Relaxed structures: AgAlSe2

In AgAlSe2, every Al atom was replaced by Sc or Ga. Each began in the structure of AgAlSe2, and the atoms and the lattice relaxed within its symmetry.

AgAlSe2 (P3m1), relaxed in HSE06 (VASP):
{"group": "P3m1", "cell": {"a": 3.72, "c": 7.142}, "sites": [["Ag", "1a", 0, 0, 0.9994], ["Al", "1b", "1/3", "2/3", 0.4589], ["Se", "1a", 0, 0, 0.6421], ["Se", "1c", "2/3", "1/3", 0.2511]]}

AgAlSe2 (P3m1), relaxed in PBEsol (ABINIT):
{"group": "P3m1", "cell": {"a": 3.703, "c": 7.047}, "sites": [["Ag", "1a", 0, 0, 0.0023], ["Al", "1b", "1/3", "2/3", 0.4588], ["Se", "1a", 0, 0, 0.6458], ["Se", "1c", "2/3", "1/3", 0.2446]]}

AgGaSe2 (P3m1), unstable to distortion according to a learned potential, relaxed in HSE06 (VASP):
{"group": "P3m1", "cell": {"a": 3.77, "c": 7.14}, "sites": [["Ag", "1a", 0, 0, 0.003], ["Ga", "1b", "1/3", "2/3", 0.46], ["Se", "1a", 0, 0, 0.6445], ["Se", "1c", "2/3", "1/3", 0.244]]}

AgScSe2 (P3m1), held on the lattice of AgAlSe2, relaxed in HSE06 (VASP):
{"group": "P3m1", "cell": {"a": 3.72, "c": 7.142}, "sites": [["Ag", "1a", 0, 0, 0.0058], ["Sc", "1b", "1/3", "2/3", 0.4538], ["Se", "1a", 0, 0, 0.6598], ["Se", "1c", "2/3", "1/3", 0.2321]]}

AgScSe2 (P3m1), held on the lattice of AgAlSe2, relaxed in PBEsol (ABINIT):
{"group": "P3m1", "cell": {"a": 3.703, "c": 7.047}, "sites": [["Ag", "1a", 0, 0, 0.0092], ["Sc", "1b", "1/3", "2/3", 0.4524], ["Se", "1a", 0, 0, 0.6616], ["Se", "1c", "2/3", "1/3", 0.2283]]}

AgScSe2 (P3m1), held on the lattice of AgAlSe2, relaxed in r2SCAN (VASP):
{"group": "P3m1", "cell": {"a": 3.72, "c": 7.133}, "sites": [["Ag", "1a", 0, 0, 0.0059], ["Sc", "1b", "1/3", "2/3", 0.4538], ["Se", "1a", 0, 0, 0.6611], ["Se", "1c", "2/3", "1/3", 0.2307]]}
